Crystal record: LuPd2 (I4/mmm)

LuPd2 was derived from LuAg2 (I4/mmm) by replacing Ag by Pd.

How was it computed?
PBE: plane-wave DFT (VASP), gave the structure
PET-OMat-S: machine-learned potential, relaxed for itself

Computing times, on virtual CPUs of a shared server
Method | k-points | One run
PBE (VASP) | 11×11×11 | 1.9 min on 1 CPU
TPSS (VASP) | 11×11×11 | 6.8 min on 2 CPUs
PET-OMat-S | n/a | under 1 s on 1 CPU
One run is the wall time to compute the 3-atom cell from scratch, at fixed geometry with those k-points, plus any analysis of its bands, orbitals and charges, which differs between methods.

A machine-learned potential finds that this structure, once disturbed, distorts and gains at least 13 meV per atom. PBE: This metal's shear constants change too much with the k-mesh or smearing to give. The plasma energy is the unscreened one, from the bands' slopes on the Fermi surface, which was sampled on a fine grid of its own, and not on the k-mesh. It is not the plasmon's energy, which is shifted by transitions between bands. Among metals that have been measured, Drude fits to optical data mostly come within 10% of such values for simple and noble metals. They are up to about 40% lower for transition metals and their compounds, and lower still for strongly correlated ones. The mean over directions is a root mean square. The product ρλ of resistivity and mean free path follows from the Fermi surface alone, which was sampled on a fine grid of its own, and not on the k-mesh. It assumes one mean free path λ for all electrons, and gives neither ρ nor λ by itself. The smaller it is, the less resistivity a thin film's or wire's surfaces add. As a guide to real films it is rough: among metals that have been measured, fits to resistivity against thickness match it for some, and are larger for most, at times tenfold. The mean over directions is a harmonic one.

Where are the atoms?
The crystal is tetragonal (I4/mmm). Its primitive cell in POSCAR format:
LuPd2
1.0
0 -3.5122 0
-3.5122 0 0
1.7561 -1.7561 -4.532
Pd Lu
2 1
Direct
0.6656 0.3344 0.6688
0.3344 0.6656 0.3312
0 0 0

What is known of its stability?
At 0 K, PBE finds no imaginary vibration at the zone centre, though PET-OMat-S finds it unstable, with imaginary vibration in a supercell of 24 atoms (down to 35i cm⁻¹).

What does the calculation predict?
Formation energy (eV/atom): PBE gives −0.780, PET-OMat-S gives −0.841
Volume per atom (Å³): PBE gives 18.63, PET-OMat-S gives 18.41
Drude plasma energy (mean over directions), in eV: PBE gives 4.51
Resistivity times mean free path, ρλ (mean over directions), in 10⁻¹⁶ Ω m²: PBE gives 12.7

It has no band gap in PBE.